Relaxed structures from a DFT study of W on As's site in As2Te3 (C2/m)

They can include metastable forms and reference structures, such as a clean host or a free molecule. Learned potentials proposed many of the starting structures, and made any amorphous part.

A periodic cell (As19Te30W, atomic moments summing to 2.3 μB), relaxed in r2SCAN+rVV10:
50
Lattice="-0.8559 0 9.9521 7.3066 -10.0542 0.0239 7.3066 10.0542 0.0239" pbc="T T T"
Te 5.463 1.832 0.162
Te 5.46 -2.057 0.254
Te 5.398 6.031 0.318
Te 5.348 -6.11 0.414
Te 12.649 -0.002 0.423
As 10.152 -4.004 1.315
As 2.937 -2.075 1.369
As 3.045 1.886 1.415
As 10.133 -0.018 1.46
As 10.125 4.008 1.494
Te 7.399 4.038 2.64
Te 7.399 -0.074 2.694
Te 7.634 -8.066 2.846
Te 7.489 -4.131 2.776
Te 7.52 8.059 2.796
Te 3.646 -4.089 3.352
Te 10.9 -2.02 3.392
Te 3.798 -0.107 3.368
Te 10.841 1.987 3.442
Te 3.884 3.992 3.421
As 8.313 1.991 4.144
As 8.423 -2.071 4.218
As 8.477 6.044 4.249
As 8.671 -6.103 4.323
As 1.326 -0.061 4.284
As 5.268 2.318 5.438
As 5.142 6.15 5.665
As 5.33 -5.991 5.819
As 12.597 0.054 5.766
As 4.983 -1.754 6.245
Te 10.126 0.001 6.61
Te 2.928 1.845 6.6
Te 10.142 3.979 6.612
Te 10.008 -4.011 6.658
Te 2.42 -2.079 6.721
Te 6.26 4.165 7.045
Te 6.375 0.429 7.244
Te 6.281 -8.049 7.291
Te 6.195 8.084 7.252
Te 6.227 -3.99 7.379
W 3.896 -0.228 8.235
As 3.606 4.036 8.542
As 10.877 -1.972 8.574
As 10.819 1.952 8.584
As 3.591 -4.229 8.664
Te 1.428 -0.026 9.538
Te 8.424 -6.112 9.645
Te 8.349 -2.044 9.642
Te 8.291 1.969 9.603
Te 8.336 5.972 9.668

A periodic cell (As39Te60W, charge -3), relaxed in r2SCAN+rVV10:
100
Lattice="-14.6132 0 -0.0479 -6.4507 10.0542 -9.9761 -6.4507 -10.0542 -9.9761" pbc="T T T"
Te -14.815 0.003 -19.657
As -17.357 0.008 -18.577
Te -12.692 2.092 -17.154
Te -12.682 -2.083 -17.144
Te -19.938 0.009 -17.086
Te -23.842 0.005 -16.679
Te -16.432 -2.01 -16.627
Te -16.429 2.019 -16.628
As -11.583 -4.052 -15.657
As -11.611 4.052 -15.662
As -18.858 -2.007 -15.577
As -11.606 -0.019 -15.563
As -18.856 2.032 -15.583
As -15.216 4.051 -14.465
As -15.184 -4.066 -14.44
As -15.062 -0.004 -14.433
As -22.515 -1.406 -13.893
As -22.48 1.399 -13.895
Te -10.245 -6.04 -13.393
Te -17.602 -4.053 -13.359
Te -17.492 -0.001 -13.41
Te -17.617 4.06 -13.372
Te -10.242 6.047 -13.382
Te -10.536 -1.945 -13.334
Te -10.532 1.949 -13.302
Te -14.041 -6.045 -12.93
Te -21.378 -4.051 -12.916
Te -14.083 -2.049 -12.902
Te -14.088 2.058 -12.924
Te -21.377 4.021 -12.91
Te -14.044 6.028 -12.937
Te -20.654 0.011 -12.444
W -8.942 -0.003 -12.038
As -9.271 -4.073 -11.524
As -16.62 -2.067 -11.462
As -16.615 2.037 -11.457
As -9.294 4.046 -11.543
As -9.326 -8.057 -11.429
As -16.651 -6.082 -11.425
As -16.645 6.055 -11.427
As -9.311 8.014 -11.428
Te -11.464 0.007 -10.613
Te -19.175 -6.023 -10.35
Te -11.858 -4.021 -10.36
Te -11.859 4.032 -10.351
Te -11.861 -8.031 -10.336
Te -19.166 -2.073 -10.297
Te -19.152 2.087 -10.285
Te -19.169 6.019 -10.341
Te -11.847 8.026 -10.33
Te -8.309 -1.89 -9.996
Te -8.311 1.895 -10.005
Te -15.633 -0.002 -9.759
Te -15.686 -8.058 -9.676
Te -8.367 -5.982 -9.71
Te -15.624 -4.053 -9.705
Te -15.614 4.05 -9.71
Te -8.353 5.985 -9.703
Te -15.684 8.05 -9.683
As -10.797 -1.959 -8.802
As -10.792 1.98 -8.807
As -18.179 0.012 -8.681
As -18.253 -8.041 -8.593
As -10.896 -5.968 -8.621
As -18.132 -4.047 -8.595
As -18.123 4.062 -8.589
As -10.876 5.991 -8.609
As -18.24 8.053 -8.596
Te -13.487 -1.972 -7.26
Te -6.192 -3.971 -7.206
Te -6.211 0.011 -7.204
Te -13.474 1.998 -7.244
Te -6.173 3.977 -7.194
Te -13.502 -6.012 -7.136
Te -13.489 6.035 -7.14
Te -17.311 -6.102 -6.662
Te -9.944 -3.996 -6.692
Te -17.279 -2.012 -6.702
Te -9.915 0.002 -6.705
Te -17.264 2.008 -6.692
Te -9.932 4.003 -6.683
Te -17.287 6.102 -6.662
As -12.378 0.007 -5.761
As -12.405 -3.956 -5.722
As -5.131 -1.989 -5.703
As -5.109 2.002 -5.68
As -12.395 3.98 -5.717
As -15.935 -4.084 -4.439
As -8.668 -1.999 -4.437
As -15.933 -0.016 -4.43
As -8.669 1.98 -4.441
As -15.939 4.057 -4.448
Te -11.098 -2.001 -3.402
Te -3.77 -0.004 -3.37
Te -11.098 2.003 -3.405
Te -14.87 -2.033 -2.955
Te -14.886 2.007 -2.956
Te -7.579 -0.005 -2.916
As -10.21 -0.01 -1.431
Te -12.757 -0.005 -0.395

A periodic cell (As39Te60W, charge -2, atomic moments summing to 0.8 μB), relaxed in r2SCAN+rVV10:
100
Lattice="-14.6132 0 -0.0479 -6.4507 10.0542 -9.9761 -6.4507 -10.0542 -9.9761" pbc="T T T"
Te -14.838 0 -19.653
As -17.381 0.005 -18.572
Te -12.687 -2.046 -17.143
Te -19.968 0.007 -17.077
Te -12.704 2.049 -17.142
Te -23.824 0.009 -16.688
Te -16.452 -2.004 -16.615
Te -16.453 2.008 -16.612
As -11.594 -4.032 -15.654
As -11.634 4.046 -15.662
As -18.88 -2.006 -15.573
As -11.608 0 -15.602
As -18.884 2.025 -15.576
As -15.186 -4.056 -14.418
As -15.096 -0.002 -14.41
As -15.208 4.041 -14.437
As -22.579 -1.423 -13.879
As -22.547 1.413 -13.908
Te -10.267 -6.03 -13.365
Te -17.522 -0.002 -13.38
Te -17.616 4.05 -13.354
Te -10.266 6.031 -13.357
Te -17.607 -4.042 -13.35
Te -10.541 -1.981 -13.27
Te -10.522 1.981 -13.257
Te -14.053 -6.044 -12.907
Te -21.413 -3.978 -12.883
Te -14.091 -2.037 -12.887
Te -14.084 2.045 -12.905
Te -21.407 3.955 -12.902
Te -14.058 6.029 -12.912
Te -20.728 0.041 -12.394
W -9.015 -0.005 -11.986
As -9.322 -4.07 -11.473
As -9.324 4.047 -11.477
As -9.348 -8.058 -11.427
As -16.663 -6.068 -11.421
As -16.639 -2.057 -11.437
As -16.635 2.031 -11.425
As -16.656 6.046 -11.423
As -9.341 8.019 -11.43
Te -11.532 0.002 -10.555
Te -11.886 -8.036 -10.323
Te -19.19 -6.014 -10.346
Te -11.892 -4.033 -10.326
Te -19.179 -2.057 -10.284
Te -19.154 2.087 -10.255
Te -11.882 4.036 -10.328
Te -19.181 6.015 -10.329
Te -11.876 8.028 -10.319
Te -8.358 -1.889 -9.956
Te -8.357 1.885 -9.959
Te -15.696 -8.057 -9.679
Te -8.388 -5.997 -9.706
Te -15.643 -4.049 -9.692
Te -15.641 -0.003 -9.728
Te -15.624 4.053 -9.697
Te -8.375 5.989 -9.705
Te -15.689 8.053 -9.685
As -10.838 1.979 -8.751
As -10.842 -1.962 -8.746
As -18.247 -8.044 -8.608
As -10.923 -5.988 -8.599
As -18.148 -4.048 -8.585
As -18.179 0.009 -8.648
As -18.125 4.075 -8.567
As -10.905 6.005 -8.593
As -18.234 8.062 -8.607
Te -6.211 -3.983 -7.204
Te -13.515 -1.979 -7.236
Te -6.213 0.012 -7.183
Te -13.507 2.001 -7.224
Te -6.179 3.992 -7.182
Te -13.52 -6.017 -7.132
Te -13.503 6.036 -7.136
Te -17.332 -6.097 -6.656
Te -9.969 -4.003 -6.676
Te -17.297 -2.021 -6.676
Te -9.954 0 -6.707
Te -17.279 2.017 -6.665
Te -9.957 4.003 -6.674
Te -17.297 6.113 -6.652
As -12.429 -3.965 -5.705
As -5.145 -1.996 -5.679
As -12.412 0.007 -5.742
As -5.124 2.006 -5.658
As -12.416 3.983 -5.702
As -15.965 -4.11 -4.419
As -8.671 -2.005 -4.419
As -15.95 -0.012 -4.42
As -8.673 1.988 -4.42
As -15.97 4.097 -4.424
Te -11.107 -2.003 -3.395
Te -3.788 -0.007 -3.366
Te -11.11 2.006 -3.399
Te -14.898 -2.046 -2.941
Te -7.585 -0.006 -2.9
Te -14.909 2.028 -2.943
As -10.214 -0.011 -1.442
Te -12.761 -0.004 -0.399

A periodic cell (As39Te60W, charge +1, atomic moments summing to 1.7 μB), relaxed in r2SCAN+rVV10:
100
Lattice="-14.6132 0 -0.0479 -6.4507 10.0542 -9.9761 -6.4507 -10.0542 -9.9761" pbc="T T T"
Te -14.846 0.019 -19.614
As -17.389 0.019 -18.559
Te -12.671 -1.978 -17.081
Te -20.003 0.018 -17.112
Te -12.665 2.018 -17.067
Te -16.467 -1.989 -16.635
Te -23.741 0.007 -16.639
Te -16.474 2.024 -16.629
As -11.628 -4.032 -15.621
As -18.914 -2.001 -15.613
As -11.564 0.016 -15.566
As -18.922 2.037 -15.613
As -11.618 4.067 -15.599
As -22.419 2.14 -14.572
As -22.354 -2.087 -14.502
As -15.114 -4.015 -14.392
As -15.107 0.015 -14.365
As -15.126 4.039 -14.387
Te -17.558 -3.995 -13.368
Te -17.56 0.012 -13.355
Te -17.572 4.027 -13.362
Te -10.238 -6.01 -13.318
Te -10.12 -1.928 -13.274
Te -10.141 1.949 -13.274
Te -10.263 6.059 -13.32
Te -21.341 4.075 -12.968
Te -14.042 -6.017 -12.887
Te -21.306 -4.047 -12.924
Te -14.032 -1.986 -12.857
Te -21.47 0.012 -12.907
Te -14.04 2.018 -12.854
Te -14.057 6.048 -12.887
W -9.277 0.009 -11.509
As -9.355 -8.054 -11.389
As -16.641 -6.015 -11.427
As -9.339 -4.094 -11.383
As -16.622 -1.988 -11.445
As -16.639 2.025 -11.443
As -9.34 4.124 -11.401
As -16.65 6.04 -11.433
As -9.356 8.085 -11.394
Te -19.188 -1.991 -10.363
Te -19.198 2.017 -10.368
Te -11.891 -8.021 -10.327
Te -19.181 -6.016 -10.335
Te -11.868 -4 -10.327
Te -11.758 0.019 -10.335
Te -11.874 4.038 -10.329
Te -19.195 6.048 -10.346
Te -11.893 8.059 -10.325
Te -8.419 -1.914 -9.758
Te -8.422 1.958 -9.776
Te -15.679 -8.026 -9.697
Te -15.675 -3.996 -9.695
Te -15.672 0.023 -9.689
Te -15.682 4.034 -9.698
Te -8.376 6.061 -9.664
Te -15.684 8.053 -9.699
Te -8.377 -6.025 -9.647
As -18.218 -3.95 -8.66
As -18.205 -8.039 -8.614
As -10.922 -6.033 -8.569
As -10.915 -2.002 -8.568
As -18.189 0.033 -8.635
As -10.921 2.054 -8.58
As -18.22 4.011 -8.644
As -10.922 6.073 -8.573
As -18.213 8.046 -8.619
Te -13.53 -6.007 -7.156
Te -6.262 0.018 -7.183
Te -6.243 4.035 -7.17
Te -13.521 6.042 -7.154
Te -6.234 -4.003 -7.15
Te -13.523 -1.989 -7.128
Te -13.518 2.038 -7.128
Te -17.33 -1.976 -6.667
Te -17.338 2.026 -6.678
Te -17.3 -6.009 -6.604
Te -9.998 -4.014 -6.631
Te -9.983 0.023 -6.629
Te -9.985 4.054 -6.637
Te -17.322 6.038 -6.648
As -5.184 -1.977 -5.657
As -5.191 2.016 -5.664
As -12.448 -3.999 -5.618
As -12.429 0.025 -5.616
As -12.431 4.042 -5.614
As -15.988 -3.959 -4.452
As -8.702 -1.993 -4.437
As -15.963 0.024 -4.413
As -8.692 2.025 -4.431
As -15.948 4 -4.42
Te -11.137 -1.997 -3.389
Te -11.13 2.036 -3.391
Te -3.804 0.029 -3.35
Te -14.899 -1.974 -2.906
Te -7.609 0.015 -2.919
Te -14.883 2.015 -2.889
As -10.192 0.01 -1.458
Te -12.731 0.024 -0.352

A periodic cell (As39Te60W, charge -1, atomic moments summing to 1.6 μB), relaxed in r2SCAN+rVV10:
100
Lattice="-14.6132 0 -0.0479 -6.4507 10.0542 -9.9761 -6.4507 -10.0542 -9.9761" pbc="T T T"
Te -14.805 -0.002 -19.622
As -17.353 -0.021 -18.536
Te -19.926 -0.014 -17.079
Te -12.635 2.035 -17.086
Te -12.628 -2.015 -17.04
Te -16.42 -2.033 -16.616
Te -23.718 -0.026 -16.626
Te -16.394 1.993 -16.612
As -11.564 -4.073 -15.616
As -18.832 1.997 -15.58
As -11.607 4.052 -15.622
As -18.847 -2.035 -15.546
As -11.51 -0.057 -15.5
As -22.217 2.286 -14.523
As -15.185 -4.081 -14.421
As -15.064 -0.015 -14.364
As -15.049 4.006 -14.361
As -22.592 -1.691 -13.717
Te -17.609 -4.054 -13.355
Te -17.515 0.013 -13.372
Te -9.979 1.88 -13.358
Te -17.496 4.017 -13.353
Te -10.264 -6.05 -13.333
Te -10.219 6.036 -13.337
Te -10.579 -2.025 -13.244
Te -21.259 4.215 -12.956
Te -14.037 -6.043 -12.893
Te -13.952 1.984 -12.864
Te -13.982 6.025 -12.853
Te -14.102 -2.058 -12.836
Te -21.097 0.534 -12.775
Te -21.377 -4.042 -12.73
W -9.016 -0.221 -11.796
As -16.648 -2.023 -11.467
As -9.346 -8.082 -11.388
As -16.654 -6.07 -11.396
As -16.581 2.035 -11.374
As -9.269 4.031 -11.418
As -16.611 6.048 -11.41
As -9.322 8.039 -11.381
As -9.341 -4.163 -11.328
Te -11.536 -0.037 -10.481
Te -19.216 -1.959 -10.35
Te -11.793 3.976 -10.357
Te -11.876 -8.068 -10.3
Te -19.181 -6.055 -10.327
Te -19.095 2.076 -10.29
Te -19.129 6.023 -10.321
Te -11.846 8.013 -10.292
Te -11.908 -4.077 -10.248
Te -8.339 1.803 -9.882
Te -8.35 -2.017 -9.803
Te -15.656 -8.043 -9.665
Te -15.693 -4.018 -9.704
Te -15.626 -0.033 -9.701
Te -15.587 4.048 -9.668
Te -8.329 6.003 -9.651
Te -15.65 8.052 -9.657
Te -8.374 -6.051 -9.636
As -18.242 -3.982 -8.671
As -10.793 1.914 -8.688
As -10.844 -2.046 -8.623
As -18.157 0.022 -8.619
As -18.099 4.07 -8.551
As -10.864 5.993 -8.559
As -18.182 8.056 -8.568
As -18.198 -8.074 -8.536
As -10.928 -6.056 -8.536
Te -13.471 1.97 -7.198
Te -6.155 3.995 -7.175
Te -13.483 -6.036 -7.114
Te -6.226 -4.002 -7.126
Te -13.487 -2.014 -7.146
Te -6.195 0.029 -7.15
Te -13.469 6.001 -7.106
Te -17.308 -5.992 -6.673
Te -17.304 -1.997 -6.687
Te -9.928 -0.028 -6.655
Te -9.949 -4.035 -6.65
Te -17.243 2.019 -6.644
Te -9.91 3.991 -6.638
Te -17.264 6.083 -6.632
As -12.391 -0.004 -5.667
As -12.38 3.952 -5.657
As -12.396 -4 -5.621
As -5.138 -1.994 -5.637
As -5.101 2.014 -5.629
As -15.936 -3.867 -4.447
As -8.63 -2.024 -4.394
As -15.948 0.06 -4.424
As -8.66 1.982 -4.409
As -15.961 4.103 -4.384
Te -11.076 -2.023 -3.374
Te -11.1 1.98 -3.38
Te -3.784 -0.006 -3.346
Te -14.856 -1.936 -2.902
Te -7.556 -0.016 -2.883
Te -14.878 2.047 -2.915
As -10.176 0.001 -1.41
Te -12.71 0.001 -0.34

A periodic cell (As39Te60W, charge -2, atomic moments summing to 0.7 μB), relaxed in r2SCAN+rVV10:
100
Lattice="-14.6132 0 -0.0479 -6.4507 10.0542 -9.9761 -6.4507 -10.0542 -9.9761" pbc="T T T"
Te -14.839 0.001 -19.65
As -17.378 -0.002 -18.566
Te -12.693 -2.049 -17.136
Te -19.972 0.002 -17.072
Te -12.706 2.053 -17.149
Te -23.822 0.004 -16.672
Te -16.44 -2.008 -16.615
Te -16.446 2.013 -16.61
As -11.609 -4.042 -15.652
As -11.635 4.047 -15.668
As -18.874 -2.014 -15.567
As -11.613 -0.004 -15.598
As -18.88 2.023 -15.567
As -15.198 -4.048 -14.434
As -15.09 -0.001 -14.427
As -15.204 4.04 -14.439
As -22.559 -1.441 -13.877
As -22.536 1.425 -13.902
Te -10.276 -6.029 -13.371
Te -17.62 -4.045 -13.354
Te -17.52 0.006 -13.396
Te -17.624 4.048 -13.35
Te -10.274 6.027 -13.364
Te -10.537 -1.974 -13.273
Te -10.51 1.983 -13.264
Te -14.053 -6.033 -12.912
Te -21.408 -3.986 -12.865
Te -14.096 -2.042 -12.892
Te -14.085 2.039 -12.9
Te -21.407 3.985 -12.885
Te -14.053 6.03 -12.919
Te -20.724 0.026 -12.406
W -9.009 -0.006 -11.996
As -9.326 -4.066 -11.475
As -9.322 4.06 -11.474
As -9.349 -8.048 -11.422
As -16.67 -6.064 -11.428
As -16.646 -2.043 -11.446
As -16.638 2.046 -11.428
As -16.659 6.059 -11.428
As -9.343 8.032 -11.423
Te -11.537 0 -10.563
Te -19.192 -6.025 -10.351
Te -11.885 -8.038 -10.323
Te -11.898 -4.036 -10.329
Te -19.179 -2.057 -10.285
Te -19.162 2.077 -10.271
Te -11.888 4.036 -10.333
Te -19.181 6.016 -10.341
Te -11.879 8.03 -10.322
Te -8.371 -1.891 -9.964
Te -8.364 1.886 -9.96
Te -15.696 -8.051 -9.681
Te -8.385 -5.978 -9.695
Te -15.647 -4.049 -9.699
Te -15.642 0.003 -9.738
Te -15.63 4.06 -9.696
Te -8.374 5.985 -9.694
Te -15.69 8.06 -9.683
As -10.836 1.971 -8.752
As -10.842 -1.971 -8.75
As -18.241 -8.053 -8.604
As -10.919 -5.994 -8.597
As -18.151 -4.061 -8.585
As -18.169 0.002 -8.638
As -18.129 4.066 -8.573
As -10.908 5.997 -8.592
As -18.235 8.051 -8.603
Te -6.208 -3.984 -7.191
Te -13.513 -1.985 -7.218
Te -6.203 0.01 -7.178
Te -13.508 1.993 -7.223
Te -6.186 3.989 -7.181
Te -13.522 -6.021 -7.127
Te -13.513 6.025 -7.128
Te -17.325 -6.095 -6.652
Te -9.958 -4.012 -6.675
Te -17.283 -2.026 -6.667
Te -9.944 0.001 -6.702
Te -17.263 2.021 -6.66
Te -9.948 4.013 -6.674
Te -17.302 6.108 -6.644
As -12.422 -3.972 -5.688
As -5.137 -2.003 -5.663
As -12.407 0.003 -5.726
As -5.116 2.007 -5.651
As -12.414 3.975 -5.689
As -15.968 -4.099 -4.428
As -8.679 -2.001 -4.433
As -15.95 -0.001 -4.435
As -8.679 1.998 -4.433
As -15.967 4.102 -4.428
Te -11.12 -2.002 -3.398
Te -3.791 -0.004 -3.366
Te -11.12 2.001 -3.401
Te -14.9 -2.036 -2.942
Te -7.587 -0.001 -2.911
Te -14.902 2.032 -2.943
As -10.217 -0.003 -1.447
Te -12.76 -0.006 -0.402

A periodic cell (As39Te60W, atomic moments summing to 0.8 μB), relaxed in r2SCAN+rVV10:
100
Lattice="-14.6132 0 -0.0479 -6.4507 10.0542 -9.9761 -6.4507 -10.0542 -9.9761" pbc="T T T"
Te -14.815 -0.013 -19.617
As -17.376 -0.035 -18.532
Te -12.634 -1.988 -17.079
Te -19.94 -0.02 -17.084
Te -12.623 2.006 -17.076
Te -16.437 -2.038 -16.627
Te -23.697 -0.024 -16.639
Te -16.416 1.982 -16.616
As -11.588 -4.047 -15.642
As -11.506 -0.011 -15.562
As -18.855 1.992 -15.581
As -11.585 4.054 -15.606
As -18.861 -2.045 -15.548
As -22.208 2.292 -14.503
As -15.186 -4.081 -14.417
As -15.07 -0.018 -14.365
As -15.06 4 -14.366
As -22.578 -1.713 -13.703
Te -17.614 -4.051 -13.361
Te -17.523 0.005 -13.376
Te -17.51 4.01 -13.358
Te -10.25 -6.049 -13.305
Te -9.963 1.852 -13.337
Te -10.229 6.03 -13.331
Te -10.56 -2.035 -13.173
Te -14.05 -6.047 -12.894
Te -13.965 1.977 -12.864
Te -21.261 4.223 -12.939
Te -13.995 6.016 -12.864
Te -14.105 -2.056 -12.837
Te -21.367 -4.056 -12.706
Te -21.127 0.505 -12.748
W -9.038 -0.249 -11.772
As -16.651 -2.025 -11.471
As -9.351 -8.106 -11.374
As -16.652 -6.066 -11.407
As -16.592 2.035 -11.386
As -9.285 4.051 -11.403
As -16.617 6.045 -11.416
As -9.338 8.047 -11.379
As -9.372 -4.2 -11.343
Te -11.557 -0.04 -10.469
Te -11.809 3.969 -10.357
Te -11.886 -8.072 -10.3
Te -19.184 -6.055 -10.316
Te -19.218 -1.968 -10.344
Te -19.115 2.066 -10.301
Te -19.139 6.032 -10.32
Te -11.865 8.009 -10.298
Te -11.919 -4.086 -10.249
Te -8.352 1.804 -9.879
Te -8.354 -2.009 -9.801
Te -15.649 -8.042 -9.683
Te -15.692 -4.019 -9.709
Te -15.637 -0.03 -9.705
Te -15.604 4.042 -9.672
Te -8.346 6.001 -9.652
Te -15.646 8.048 -9.673
Te -8.385 -6.061 -9.631
As -18.232 -3.985 -8.667
As -10.81 1.917 -8.677
As -18.165 -8.072 -8.56
As -10.851 -2.043 -8.609
As -18.16 0.022 -8.627
As -18.114 4.075 -8.56
As -10.89 5.995 -8.556
As -18.17 8.061 -8.583
As -10.938 -6.078 -8.53
Te -13.493 -2.022 -7.156
Te -6.222 0.019 -7.175
Te -13.489 1.968 -7.195
Te -6.182 4.013 -7.196
Te -13.498 -6.043 -7.119
Te -6.226 -4.017 -7.125
Te -13.485 5.994 -7.109
Te -17.292 -5.998 -6.656
Te -17.314 -1.99 -6.673
Te -9.963 -4.046 -6.638
Te -9.947 -0.032 -6.649
Te -17.28 2.025 -6.636
Te -9.926 3.992 -6.641
Te -17.282 6.082 -6.637
As -12.415 -0.01 -5.667
As -5.15 2.009 -5.665
As -12.395 3.949 -5.656
As -12.412 -4.011 -5.621
As -5.153 -1.993 -5.648
As -15.944 -3.871 -4.446
As -8.644 -2.03 -4.404
As -15.956 0.059 -4.422
As -8.67 1.981 -4.417
As -15.946 4.092 -4.368
Te -11.087 -2.026 -3.373
Te -11.11 1.983 -3.383
Te -3.791 0.001 -3.334
Te -14.87 -1.934 -2.902
Te -7.566 -0.019 -2.896
Te -14.879 2.038 -2.903
As -10.178 -0.008 -1.438
Te -12.706 0.007 -0.344

A periodic cell (As19Te30W, charge +3), relaxed in r2SCAN+rVV10:
50
Lattice="-0.8559 0 9.9521 7.3066 -10.0542 0.0239 7.3066 10.0542 0.0239" pbc="T T T"
Te 5.506 -1.95 0.175
Te 5.496 1.949 0.179
Te 5.374 -6.121 0.345
Te 5.387 6.109 0.334
Te 12.673 -0.011 0.447
As 10.107 -3.867 1.317
As 10.088 3.843 1.312
As 3.113 -2.111 1.528
As 10.148 -0.013 1.472
As 3.097 2.124 1.514
Te 7.312 -0.013 2.574
Te 7.409 -4.08 2.692
Te 7.404 4.075 2.695
Te 7.659 -8.041 2.839
Te 7.68 8.03 2.838
Te 10.794 -2.014 3.438
Te 3.822 -0.004 3.427
Te 10.784 2.004 3.438
Te 3.78 -4.044 3.489
Te 3.767 4.03 3.472
As 8.259 -2.014 4.136
As 8.246 2.001 4.129
As 1.345 0.001 4.324
As 8.549 -6.067 4.365
As 8.552 6.056 4.375
As 5.046 -2.249 5.458
As 5.086 2.213 5.498
As 5.3 -6.153 5.722
As 5.303 6.133 5.708
As 12.648 0.002 5.756
Te 10.107 -3.97 6.618
Te 10.155 -0.001 6.567
Te 10.1 3.955 6.626
Te 2.732 -1.953 6.701
Te 2.745 1.94 6.697
Te 6.258 -4.069 7.024
Te 6.264 4.066 7.046
Te 5.948 0.001 7.054
Te 6.299 -8.096 7.305
Te 6.295 8.085 7.286
As 3.544 -4.252 8.524
W 3.658 -0.008 8.49
As 3.566 4.229 8.521
As 10.932 -1.892 8.557
As 10.931 1.873 8.573
Te 8.361 -1.964 9.573
Te 8.353 1.938 9.572
Te 8.412 -6.032 9.678
Te 1.387 -0.016 9.699
Te 8.404 6.029 9.691

A periodic cell (As19Te30W, charge +3), relaxed in r2SCAN+rVV10:
50
Lattice="-0.8559 0 9.9521 7.3066 -10.0542 0.0239 7.3066 10.0542 0.0239" pbc="T T T"
Te 5.502 -1.982 0.167
Te 5.498 1.937 0.164
Te 5.375 -6.147 0.327
Te 5.383 6.1 0.331
Te 12.657 -0.024 0.434
As 10.113 -3.877 1.314
As 10.103 3.827 1.309
As 10.119 -0.025 1.426
As 3.089 -2.2 1.501
As 3.082 2.164 1.484
Te 7.274 -0.026 2.481
Te 7.377 -4.102 2.624
Te 7.377 4.054 2.626
Te 7.635 -8.055 2.834
Te 7.645 8.009 2.835
Te 3.723 -4.067 3.428
Te 10.747 -2.039 3.43
Te 3.821 -0.03 3.409
Te 10.746 1.983 3.422
Te 3.714 4.014 3.424
As 8.19 -2.022 4.074
As 8.191 1.971 4.072
As 8.5 -6.058 4.33
As 1.353 -0.021 4.323
As 8.505 6.009 4.331
As 5.097 -2.173 5.481
As 5.111 2.12 5.5
As 5.339 -6.136 5.715
As 12.728 -0.021 5.749
As 5.351 6.09 5.711
Te 10.223 -0.028 6.519
Te 10.135 -4.001 6.586
Te 10.121 3.953 6.593
Te 2.73 -1.982 6.695
Te 2.734 1.933 6.695
Te 5.959 -0.026 7.037
Te 6.277 -4.058 7.056
Te 6.286 4.015 7.063
Te 6.34 -8.098 7.298
Te 6.341 8.055 7.297
As 3.554 -4.27 8.513
As 10.947 -1.915 8.542
W 3.609 -0.027 8.502
As 10.945 1.866 8.543
As 3.57 4.226 8.513
Te 8.377 -1.995 9.537
Te 8.372 1.939 9.537
Te 8.406 -6.045 9.658
Te 1.341 -0.034 9.667
Te 8.398 5.996 9.662

A periodic cell (As39Te60W, charge +3), relaxed in r2SCAN+rVV10:
100
Lattice="-14.6132 0 -0.0479 -6.4507 10.0542 -9.9761 -6.4507 -10.0542 -9.9761" pbc="T T T"
Te -14.79 0.005 -19.554
As -17.327 0.009 -18.477
Te -12.623 -1.984 -17.034
Te -19.94 0 -17.023
Te -12.626 2.015 -17.031
Te -16.404 -2.026 -16.582
Te -23.706 0.009 -16.597
Te -16.425 2.031 -16.584
As -11.591 -4.028 -15.559
As -11.598 4.059 -15.561
As -18.839 -2.003 -15.531
As -11.525 0.015 -15.526
As -18.863 2.019 -15.538
As -22.405 -2.12 -14.509
As -22.425 2.121 -14.503
As -15.001 -4.034 -14.264
As -15.099 -0.005 -14.317
As -15.016 4.015 -14.257
Te -17.482 -4.046 -13.354
Te -10.227 -6.057 -13.253
Te -17.543 0.004 -13.323
Te -17.485 4.029 -13.324
Te -10.213 6.077 -13.252
Te -10.123 -1.925 -13.225
Te -10.147 1.945 -13.22
Te -21.324 -4.072 -12.921
Te -21.531 0.007 -12.851
Te -21.315 4.067 -12.925
Te -13.981 -6.053 -12.777
Te -14.001 -1.981 -12.79
Te -13.991 1.973 -12.782
Te -13.987 6.035 -12.774
As -16.583 -6.053 -11.358
As -9.332 -4.141 -11.376
As -16.606 -2.007 -11.378
W -9.34 0.004 -11.368
As -16.603 2 -11.372
As -9.328 4.137 -11.385
As -9.3 -8.095 -11.342
As -16.583 6.033 -11.346
As -9.296 8.079 -11.336
Te -11.85 -8.073 -10.267
Te -19.148 -6.035 -10.296
Te -11.862 -4.034 -10.256
Te -19.177 -2.013 -10.32
Te -11.699 -0.027 -10.35
Te -19.173 2.031 -10.319
Te -11.856 4.04 -10.263
Te -19.149 6.041 -10.284
Te -11.846 8.069 -10.27
Te -8.364 -1.926 -9.781
Te -8.37 1.937 -9.789
Te -15.651 -0.018 -9.662
Te -15.632 -8.031 -9.627
Te -8.356 -6.039 -9.623
Te -15.65 -3.992 -9.647
Te -15.644 3.986 -9.64
Te -8.349 6.042 -9.625
Te -15.63 8.031 -9.621
As -18.18 -8.029 -8.57
As -10.913 -6.105 -8.552
As -18.203 -3.971 -8.617
As -18.197 0.005 -8.591
As -18.211 3.984 -8.614
As -18.18 8.056 -8.564
As -10.848 -2.161 -8.469
As -10.869 2.171 -8.48
As -10.896 6.12 -8.542
Te -6.242 0.017 -7.185
Te -13.505 -6.04 -7.074
Te -6.221 -4.016 -7.148
Te -6.204 4.035 -7.109
Te -13.491 6.052 -7.06
Te -13.399 -2.02 -7.047
Te -13.396 2.026 -7.05
Te -17.281 -6.008 -6.566
Te -10.019 -4.019 -6.593
Te -17.342 -1.991 -6.643
Te -17.319 1.988 -6.646
Te -9.996 3.998 -6.623
Te -17.283 6.034 -6.56
Te -9.892 -0.005 -6.541
As -5.2 -1.979 -5.665
As -5.168 1.995 -5.64
As -12.433 -4.063 -5.509
As -12.313 0.008 -5.51
As -12.399 4.09 -5.509
As -15.935 -3.97 -4.386
As -15.916 -0.012 -4.357
As -8.633 1.966 -4.351
As -15.96 3.964 -4.391
As -8.64 -2 -4.348
Te -11.067 -2.011 -3.298
Te -3.754 0.002 -3.287
Te -11.06 2.001 -3.307
Te -14.855 1.985 -2.859
Te -14.846 -1.992 -2.845
Te -7.551 -0.014 -2.841
As -10.136 -0.012 -1.378
Te -12.683 0.007 -0.293
